Relaxed structures: PtS2O8

In PtS2O8, a fraction x of the S atoms was replaced by Se. Every composition used one cell of 11 atoms with 2 of these sites, and the atoms and the lattice relaxed.

PtS2O8 (C2/m), relaxed in HSE06+D3 (VASP):
{"group": "C2/m", "cell": {"a": 9.437, "b": 7.059, "c": 4.527, "beta": 100.33}, "sites": [["O", "4i", 0.1508, 0.5, 0.2425], ["O", "4i", 0.1739, 0, 0.3215], ["O", "8j", 0.1181, 0.162, 0.7678], ["Pt", "2a", 0, 0, 0], ["S", "4i", 0.2003, 0, 0.6558]]}

PtS2O8 (C2/m), relaxed in SCAN+rVV10 (VASP) (doubtful: it relaxed to a cell whose proportions differ from the given one's by over 8%):
{"group": "C2/m", "cell": {"a": 9.511, "b": 6.545, "c": 4.543, "beta": 101.6}, "sites": [["O", "4i", 0.1511, 0.5, 0.2293], ["O", "4i", 0.1755, 0, 0.3259], ["O", "8j", 0.1169, 0.1759, 0.7696], ["Pt", "2a", 0, 0, 0], ["S", "4i", 0.1996, 0, 0.6626]]}

PtS2O8 (C2/m), relaxed in optB88-vdW (CP2K):
{"group": "C2/m", "cell": {"a": 9.073, "b": 7.045, "c": 4.597, "beta": 100.43}, "sites": [["O", "4i", 0.1285, 0.5, 0.2385], ["O", "4i", 0.1899, 0, 0.3132], ["O", "8j", 0.1222, 0.1671, 0.7614], ["Pt", "2a", 0, 0, 0], ["S", "4i", 0.2124, 0, 0.653]]}

PtSeSO8 (Cm), relaxed in optB88-vdW (CP2K):
{"group": "Cm", "cell": {"a": 9.614, "b": 6.796, "c": 4.729, "beta": 101.81}, "sites": [["O", "2a", 0.1466, 0.5, 0.2309], ["O", "2a", 0.1803, 0, 0.2892], ["O", "2a", 0.3183, 0.5, 0.6724], ["O", "2a", 0.3806, 0, 0.7731], ["O", "4b", 0.1039, 0.1862, 0.7839], ["O", "4b", 0.3817, 0.3268, 0.2338], ["Pt", "2a", 0.4958, 0.5, 0.9967], ["S", "2a", 0.2981, 0.5, 0.3389], ["Se", "2a", 0.2092, 0, 0.6635]]}

PtSe2O8 (C2/m), relaxed in HSE06+D3 (VASP) (doubtful: two programs disagree under rVV10):
{"group": "C2/m", "cell": {"a": 9.794, "b": 7.245, "c": 4.745, "beta": 101.41}, "sites": [["O", "4i", 0.1353, 0.5, 0.2327], ["O", "4i", 0.1725, 0, 0.3027], ["O", "8j", 0.1072, 0.1697, 0.7852], ["Pt", "2a", 0, 0, 0], ["Se", "4i", 0.2012, 0, 0.6626]]}

PtSe2O8 (C2/m), relaxed in rVV10 (our DFT code) (doubtful: two programs disagree under rVV10):
{"group": "C2/m", "cell": {"a": 9.842, "b": 6.728, "c": 4.897, "beta": 103.13}, "sites": [["O", "4i", 0.128, 0.5, 0.223], ["O", "4i", 0.1787, 0, 0.3056], ["O", "8j", 0.1065, 0.1878, 0.7882], ["Pt", "2a", 0, 0, 0], ["Se", "4i", 0.2041, 0, 0.6685]]}

PtSe2O8 (C2/m), relaxed in r2SCAN+D3(BJ) (our DFT code) (doubtful: two programs disagree under rVV10):
{"group": "C2/m", "cell": {"a": 9.829, "b": 6.751, "c": 4.78, "beta": 102.06}, "sites": [["O", "4i", 0.1359, 0.5, 0.2314], ["O", "4i", 0.174, 0, 0.3031], ["O", "8j", 0.1061, 0.183, 0.7847], ["Pt", "2a", 0, 0, 0], ["Se", "4i", 0.2003, 0, 0.6635]]}
